Tetragonal TaZrInAl from first principles

This crystal was derived from HfZrInAl (P4mm) by replacing Hf by Ta.

How was it computed?
The geometry is from r2SCAN (our DFT code, 500 eV cutoff) under symmetry constraints. Values from the hybrid HSE06 (our DFT code) and PBEsol (our DFT code) follow a separate relaxation.

Computing times, on virtual CPUs of a shared AMD EPYC server
Method | k-points | One run
r2SCAN (our DFT code) | 12×12×4 | 43 s on 1 CPU
r2SCAN (VASP) | 12×12×4 | not given
PBEsol (our DFT code) | 12×12×4 | 27 s on 1 CPU
MVS (VASP) | 12×12×4 | not given
r2SCAN+SOC (our DFT code) | 12×12×4 | 68 s on 1 CPU
HSE06 (our DFT code) | 10×10×3 | 61 s on 2 CPUs
RPA@r2SCAN (VASP) | n/a | not given
One run is the wall time to compute the 4-atom cell from scratch, at fixed geometry with those k-points, plus any analysis of its bands, orbitals and charges, which differs between methods. The RPA's time for a cell covers about twenty starts of its program, on the primitive cell and several k-meshes, which count as one run.

The Fermi velocity is from interpolated bands, which at times puts it 10 to 20% too low. HSE06 tends to make a metal's bands too wide and its moments too large, so a GGA is often nearer to measurement. The density of states is a broadened average over interpolated bands, and can be 20% or more from the value at the Fermi level itself.

What does the calculation predict?
Property | Method and value
Formation energy (eV/atom) | r2SCAN gives −0.254, HSE06 gives −0.266, PBEsol gives −0.211
Volume per atom (Å³) | r2SCAN gives 19.13, HSE06 gives 19.02, PBEsol gives 18.71
Density of states at E_F (states/eV per atom) | r2SCAN gives 0.49, HSE06 gives 0.38, PBEsol gives 0.56
Highest phonon at Γ (cm⁻¹) | PBEsol gives 328
Mean Fermi velocity (10⁵ m/s) | r2SCAN gives 4.3, HSE06 gives 5.1, PBEsol gives 4.0

It has no band gap in r2SCAN, and the states at the Fermi level are mainly Zr d and Ta d. It has none in HSE06 either. With 16×16×6 k-points in place of 12×12×4, r2SCAN gives a density of states at E_F of 0.45 states/eV per atom and a mean Fermi velocity of 4.9 × 10⁵ m/s.

What is known of its stability?
At 0 K, PBEsol finds no imaginary vibration at the zone centre. The RPA's numerical error is about 5 meV per atom in a crystal with a clear gap and 15 in one without, or at times three times that, so it doesn't resolve smaller differences. In RPA@r2SCAN (VASP), at the r2SCAN geometry, this crystal's formation energy from the elements is −0.232 eV/atom.

Where are the atoms?
data_TaZrInAl
_symmetry_space_group_name_H-M 'P4mm'
_symmetry_Int_Tables_number 99
_cell_length_a 2.992
_cell_length_b 2.992
_cell_length_c 8.549
_cell_angle_alpha 90
_cell_angle_beta 90
_cell_angle_gamma 90
loop_
_atom_site_label
_atom_site_fract_x
_atom_site_fract_y
_atom_site_fract_z
Al1 0.5 0.5 0.2195
Zr1 0 0 0.4578
In1 0.5 0.5 0.7376
Ta1 0 0 0.9989